Computed properties of Y2GaAlO6 (P-6m2)

Y2GaAlO6 was built from Sc2GaAlO6 (P-6m2; itself made from InGaO3 by substitution) by replacing Sc by Y.

We optimised the atoms and lattice with plane-wave PBEsol in VASP, keeping the symmetry. We then ran mBJ (VASP) on the result. For comparison we relaxed it with the machine-learned potential SevenNet-l3i5.

Computing times, on virtual CPUs of a shared server
Method | k-points | One run
PBEsol (VASP) | 8×8×2 | 1.9 min on 1 CPU
mBJ (VASP) | 8×8×2 | 3.1 min on 2 CPUs
SevenNet-l3i5 | n/a | under 1 s on 1 CPU
One run is the wall time to compute the 10-atom cell from scratch, at fixed geometry with those k-points, plus any analysis of its bands, orbitals and charges, which differs between methods.

A machine-learned potential finds that this structure, once disturbed, distorts and gains at least 10 meV per atom.

The crystal is hexagonal (P-6m2). Its primitive cell in POSCAR format:
Y2GaAlO6
1.0
0 -3.0116 1.7387
0 3.0116 1.7387
-11.4384 0 0
O Al Y Ga
6 1 2 1
Direct
0.3333 0.6667 0.1656
0.6667 0.3333 0.6573
0.6667 0.3333 0.3427
0.3333 0.6667 0.8344
0 0 0
0 0 0.5
0.6667 0.3333 0.5
0 0 0.2542
0 0 0.7458
0.3333 0.6667 0

Y has 6 O at 2.25 Å; Al has 5 O at 1.80 to 2.01 Å; Ga has 5 O at 1.89 to 2.01 Å.

Band gap (eV): PBEsol gives 2.94, mBJ gives 5.00
Formation energy (eV/atom): PBEsol gives −3.098, SevenNet-l3i5 gives −2.962
Volume per atom (Å³): PBEsol gives 11.98, SevenNet-l3i5 gives 12.45
Bulk modulus (GPa): PBEsol gives 179, SevenNet-l3i5 gives 166
Harmonic-mean electron mass (m_e): PBEsol gives 0.437, mBJ gives 0.586
Harmonic-mean hole mass (m_e): PBEsol gives 1.15, mBJ gives 1.47
Shear modulus (GPa): PBEsol gives 80, SevenNet-l3i5 gives 72

In PBEsol the gap is indirect; the valence edge is mainly O p.

At 0 K, PBEsol finds no imaginary vibration at the zone centre, though SevenNet-l3i5 finds it unstable, with imaginary vibration in a supercell of 40 atoms (down to 97i cm⁻¹).